Ti4SnSb (P-6m2)

Ti4SnSb was derived from Ti2Sn (P63/mmc) by making a 1 + 1 superlattice of Sn and Sb (0001) planes.

Method
VASP relaxed the cell in r2SCAN, with PBE PAW potentials (Ti_sv, Sn_d, Sb), a 450 eV cutoff, Gaussian smearing of 0.1 eV. That geometry also served for r2SCAN-L (VASP). A copy was also relaxed with PBEsol (GPAW) and the machine-learned potential SevenNet-0.

Computing times, on virtual CPUs of a shared AMD EPYC server
Method | k-points | One run
r2SCAN (VASP) | 9×9×7 | not given
r2SCAN (GPAW) | 9×9×7 | 2 min on 6 CPUs
PBEsol (GPAW) | 9×9×7 | 1.8 min on 2 CPUs
r2SCAN-L (VASP) | 9×9×7 | not given
TPSS (VASP) | 9×9×7 | not given
SevenNet-0 | n/a | under 1 s on 1 CPU
One run is the wall time to compute the 6-atom cell from scratch, at fixed geometry with those k-points, plus any analysis of its bands, orbitals and charges, which differs between methods.

r2SCAN-L is an orbital-free form of r2SCAN, which takes the density's Laplacian in place of the kinetic energy density. The density of states is a broadened average over interpolated bands, and can be 20% or more from the value at the Fermi level itself.

Structure
The crystal is hexagonal (P-6m2). Its primitive cell in POSCAR format:
Ti4SnSb
1.0
4.7468 0 0
-2.3734 4.1108 0
0 0 5.5826
Ti Sb Sn
4 1 1
Direct
0 0 0.0008
0 0 0.4992
0.6667 0.3333 0.25
0.3333 0.6667 0.75
0.6667 0.3333 0.75
0.3333 0.6667 0.25

Properties
Method | Formation energy (eV/atom) | Volume per atom (Å³) | Bulk modulus (GPa) | Density of states within 0.4 eV of E_F (states/eV per atom)
r2SCAN | −0.397 | 18.16 | n/a | 0.97
PBEsol | −0.422 | 17.59 | n/a | 1.04
SevenNet-0 | −0.447 | 18.48 | 113 | n/a
r2SCAN-L | n/a | n/a | n/a | 1.05

It has no band gap in r2SCAN, and the states at the Fermi level are mainly Ti d.

Stability
At 0 K, SevenNet-0 finds it unstable, with imaginary vibration at the zone centre (down to 28i cm⁻¹).